Relaxed structures: PtPdSi2

In PtPdSi2, every Pt atom was replaced by Co or Ni. Each began in the structure of PtPdSi2, and the atoms and the lattice relaxed within its symmetry.

CoPdSi2 (P21/m), held on the lattice of PtPdSi2, relaxed in PBE (VASP):
{"group": "P2_1/m", "cell": {"a": 5.617, "b": 3.586, "c": 6.046, "beta": 90.15}, "sites": [["Co", "2e", 0.0018, 0.25, 0.8005], ["Pd", "2e", 0.4957, 0.25, 0.7058], ["Si", "2e", 0.1565, 0.25, 0.4216], ["Si", "2e", 0.273, 0.75, 0.9144]]}
